Relaxed structures: GaSb

The outermost plane of Sb on both faces of a (10-10) film of GaSb was replaced by P or As. The film has 12 atoms in its cell. They relaxed, at the in-plane lattice that an earlier step gave it.

A (10-10) film of GaSb, about 11 Å thick, relaxed in PBEsol (VASP):
12
Lattice="4.3069 0 0 0 7.0993 0 0 0 21.7032" pbc="T T F"
Sb 2.153 4.34 6.205
Ga 2.153 6.753 7.097
Ga 0 3.737 7.649
Sb 0 1.014 7.753
Sb 0 4.502 10.19
Ga 0 0.064 10.269
Ga 2.153 3.614 11.434
Sb 2.153 0.953 11.513
Sb 2.153 4.564 13.95
Ga 2.153 0.187 14.054
Ga 0 3.204 14.606
Sb 0 0.79 15.498

A (10-10) film of GaSb, about 11 Å thick, with P for the outermost Sb, relaxed in PBEsol (VASP):
12
Lattice="4.3069 0 0 0 7.0993 0 0 0 22.2938" pbc="T T F"
P 2.153 4.427 6.947
Ga 2.153 6.628 7.494
Sb 0 0.982 7.962
Ga 0 3.764 7.978
Ga 0 0.094 10.508
Sb 0 4.516 10.532
Sb 2.153 0.966 11.762
Ga 2.153 3.644 11.786
Ga 2.153 0.214 14.315
Sb 2.153 4.531 14.331
Ga 0 3.079 14.8
P 0 0.877 15.347

A (10-10) film of GaSb, about 11 Å thick, with As for the outermost Sb, relaxed in PBEsol (VASP):
12
Lattice="4.3069 0 0 0 7.0993 0 0 0 22.2938" pbc="T T F"
As 2.153 4.393 6.768
Ga 2.153 6.667 7.462
Sb 0 0.996 7.991
Ga 0 3.76 7.962
Ga 0 0.084 10.527
Sb 0 4.511 10.514
Sb 2.153 0.962 11.779
Ga 2.153 3.633 11.766
Ga 2.153 0.21 14.332
Sb 2.153 4.545 14.303
Ga 0 3.117 14.831
As 0 0.844 15.526
